Relaxed structures: CuSiO3

In CuSiO3 at 2 GPa, every Cu atom was replaced by Mg or Cd. Each began in the structure of CuSiO3, and the atoms and the lattice relaxed at 2 GPa within its symmetry.

CuSiO3 (Pmn21), at 2 GPa, relaxed in r2SCAN (doubtful):
{"group": "Pmn2_1", "cell": {"a": 2.827, "b": 4.319, "c": 9.465}, "sites": [["Cu", "2a", 0, 0.4711, 0.1217], ["O", "2a", 0, 0.729, 0.7058], ["O", "2a", 0, 0.7746, 0.9929], ["O", "2a", 0, 0.8481, 0.3322], ["Si", "2a", 0, 0.9525, 0.8473]]}

CuSiO3 (Pmn21), at 2 GPa, relaxed in PBE:
{"group": "Pmn2_1", "cell": {"a": 2.844, "b": 4.611, "c": 9.575}, "sites": [["Cu", "2a", 0, 0.4815, 0.1231], ["O", "2a", 0, 0.709, 0.7073], ["O", "2a", 0, 0.7638, 0.9932], ["O", "2a", 0, 0.8843, 0.3299], ["Si", "2a", 0, 0.9268, 0.8465]]}

MgSiO3 (Pmn21), at 2 GPa, relaxed in r2SCAN (doubtful):
{"group": "Pmn2_1", "cell": {"a": 2.918, "b": 4.522, "c": 9.593}, "sites": [["Mg", "2a", 0, 0.5865, 0.1549], ["O", "2a", 0, 0.647, 0.7161], ["O", "2a", 0, 0.7914, 0.9896], ["O", "2a", 0, 0.9102, 0.3039], ["Si", "2a", 0, 0.8975, 0.8355]]}

MgSiO3 (Pmn21), at 2 GPa, relaxed in PBE:
{"group": "Pmn2_1", "cell": {"a": 2.945, "b": 4.712, "c": 9.771}, "sites": [["Mg", "2a", 0, 0.6191, 0.1603], ["O", "2a", 0, 0.6047, 0.723], ["O", "2a", 0, 0.7854, 0.9886], ["O", "2a", 0, 0.9535, 0.2952], ["Si", "2a", 0, 0.863, 0.8329]]}

CdSiO3 (Pmn21), at 2 GPa, relaxed in r2SCAN:
{"group": "Pmn2_1", "cell": {"a": 2.984, "b": 3.858, "c": 10.46}, "sites": [["Cd", "2a", 0, 0.4079, 0.0947], ["O", "2a", 0, 0.7545, 0.728], ["O", "2a", 0, 0.7789, 0.3371], ["O", "2a", 0, 0.8779, 0.9934], ["Si", "2a", 0, 0.0122, 0.8468]]}
